Relaxed structures: Zr6CoSn2

One point defect at a time was put into Zr6CoSn2: Co-on-Zr antisite (14-fold site); Sn vacancy; Zr-on-Sn antisite. The perfect cell has 27 atoms. Its lattice was held, and the atoms relaxed.

A neutral Co-on-Zr antisite (14-fold site) in Zr6CoSn2 (P-62m), 27-atom cell, spin-polarized, relaxed in r2SCAN:
{"group": "Amm2", "cell": {"a": 10.494, "b": 13.814, "c": 7.975}, "sites": [["Co", "2a", 0, 0, 0.7626], ["Co", "2b", 0.5, 0, 0.0034], ["Co", "4c", 0.1612, 0, 0.9907], ["Sn", "4d", 0, 0.1695, 0.4985], ["Sn", "8f", 0.3281, 0.1687, 0.4984], ["Zr", "2b", 0.5, 0, 0.3999], ["Zr", "4c", 0.1626, 0, 0.4042], ["Zr", "4c", 0.3458, 0, 0.7571], ["Zr", "4d", 0, 0.1173, 0.1232], ["Zr", "4e", 0.5, 0.2003, 0.7997], ["Zr", "8f", 0.1622, 0.1874, 0.8033], ["Zr", "8f", 0.3326, 0.1179, 0.1201]]}

A neutral Co-on-Zr antisite (14-fold site) in Zr6CoSn2 (P-62m), 27-atom cell, spin-polarized, relaxed in PBEsol:
{"group": "Amm2", "cell": {"a": 10.39, "b": 13.658, "c": 7.885}, "sites": [["Co", "2a", 0, 0, 0.2317], ["Co", "2b", 0.5, 0, 0.999], ["Co", "4c", 0.1658, 0, 0.0066], ["Sn", "4d", 0, 0.1678, 0.5011], ["Sn", "8f", 0.3273, 0.1692, 0.502], ["Zr", "2b", 0.5, 0, 0.5988], ["Zr", "4c", 0.1638, 0, 0.6003], ["Zr", "4c", 0.3442, 0, 0.2452], ["Zr", "4d", 0, 0.1169, 0.8788], ["Zr", "4e", 0.5, 0.2, 0.2011], ["Zr", "8f", 0.1612, 0.1859, 0.1953], ["Zr", "8f", 0.3333, 0.1189, 0.8788]]}

A neutral Sn vacancy in Zr6CoSn2 (P-62m), 27-atom cell, relaxed in r2SCAN:
{"group": "P-6", "cell": {"a": 7.975, "c": 10.494}, "sites": [["Co", "1b", 0, 0, 0.5], ["Co", "2g", 0, 0, 0.1677], ["Sn", "1e", "2/3", "1/3", 0], ["Sn", "2h", "1/3", "2/3", 0.3402], ["Sn", "2i", "2/3", "1/3", 0.3171], ["Zr", "3j", 0.2416, 0.2291, 0], ["Zr", "3k", 0.4041, 0.0143, 0.5], ["Zr", "6l", 0.0272, 0.4169, 0.1555], ["Zr", "6l", 0.2403, 0.2397, 0.3287]]}

A neutral Sn vacancy in Zr6CoSn2 (P-62m), 27-atom cell, relaxed in PBEsol:
{"group": "P-6", "cell": {"a": 7.885, "c": 10.39}, "sites": [["Co", "1b", 0, 0, 0.5], ["Co", "2g", 0, 0, 0.1657], ["Sn", "1e", "2/3", "1/3", 0], ["Sn", "2h", "1/3", "2/3", 0.3411], ["Sn", "2i", "2/3", "1/3", 0.317], ["Zr", "3j", 0.2442, 0.2331, 0], ["Zr", "3k", 0.4041, 0.0151, 0.5], ["Zr", "6l", 0.0271, 0.4169, 0.1551], ["Zr", "6l", 0.241, 0.2406, 0.3282]]}

A neutral Zr-on-Sn antisite in Zr6CoSn2 (P-62m), 27-atom cell, relaxed in r2SCAN:
{"group": "P-6", "cell": {"a": 7.975, "c": 10.494}, "sites": [["Co", "1b", 0, 0, 0.5], ["Co", "2g", 0, 0, 0.1709], ["Sn", "1e", "2/3", "1/3", 0], ["Sn", "2h", "1/3", "2/3", 0.3219], ["Sn", "2i", "2/3", "1/3", 0.3406], ["Zr", "1c", "1/3", "2/3", 0], ["Zr", "3j", 0.2394, 0.2382, 0], ["Zr", "3k", 0.0119, 0.4037, 0.5], ["Zr", "6l", 0.2412, 0.2409, 0.3335], ["Zr", "6l", 0.4, 0.009, 0.1667]]}

A neutral Zr-on-Sn antisite in Zr6CoSn2 (P-62m), 27-atom cell, relaxed in PBEsol:
{"group": "P-6", "cell": {"a": 7.885, "c": 10.39}, "sites": [["Co", "1b", 0, 0, 0.5], ["Co", "2g", 0, 0, 0.1706], ["Sn", "1e", "2/3", "1/3", 0], ["Sn", "2h", "1/3", "2/3", 0.3219], ["Sn", "2i", "2/3", "1/3", 0.3399], ["Zr", "1c", "1/3", "2/3", 0], ["Zr", "3j", 0.2406, 0.2399, 0], ["Zr", "3k", 0.0118, 0.4038, 0.5], ["Zr", "6l", 0.2425, 0.2421, 0.3342], ["Zr", "6l", 0.3981, 0.0082, 0.1664]]}
